Relaxed structures: Mn2IrAu

Films of Mn2IrAu with (110) faces were cut to different thicknesses. Each has the bulk's composition, and bare surfaces. Indices refer to the conventional cell of the ordered crystal (P4/mmm). The in-plane lattice was held at the bulk's, and all atoms relaxed.

The (110) surface of Mn2IrAu (P4/mmm), 4.0 Å film, spin-polarized, not the ground state, relaxed in PBEsol (GPAW):
8
Lattice="7.3162 0 0 0 3.9556 0 0 0 14.9793" pbc="T T F"
Mn 1.674 0 6.388
Mn 5.643 0 6.388
Au 3.658 1.978 6.48
Ir 0 1.978 6.613
Ir 0 0 8.367
Au 3.658 0 8.499
Mn 1.674 1.978 8.591
Mn 5.643 1.978 8.591

The (110) surface of Mn2IrAu (P4/mmm), 5.9 Å film, spin-polarized, not the ground state, relaxed in PBEsol (GPAW):
12
Lattice="7.3162 0 0 0 3.9556 0 0 0 16.9586" pbc="T T F"
Mn 1.67 0 6.355
Mn 5.646 0 6.355
Au 3.658 1.978 6.444
Ir 0 1.978 6.622
Ir 0 0 8.479
Au 3.658 0 8.479
Mn 1.745 1.978 8.479
Mn 5.571 1.978 8.479
Ir 0 1.978 10.337
Au 3.658 1.978 10.515
Mn 1.67 0 10.604
Mn 5.646 0 10.604

The (110) surface of Mn2IrAu (P4/mmm), 7.9 Å film, spin-polarized, not the ground state, relaxed in PBEsol (GPAW):
16
Lattice="7.3162 0 0 0 3.9556 0 0 0 18.9379" pbc="T T F"
Mn 1.666 0 6.348
Mn 5.65 0 6.348
Au 3.658 1.978 6.441
Ir 0 1.978 6.617
Mn 1.731 1.978 8.447
Mn 5.585 1.978 8.447
Ir 0 0 8.51
Au 3.658 0 8.453
Ir 0 1.978 10.428
Mn 1.731 0 10.491
Mn 5.585 0 10.491
Au 3.658 1.978 10.485
Ir 0 0 12.321
Au 3.658 0 12.497
Mn 1.666 1.978 12.59
Mn 5.65 1.978 12.59
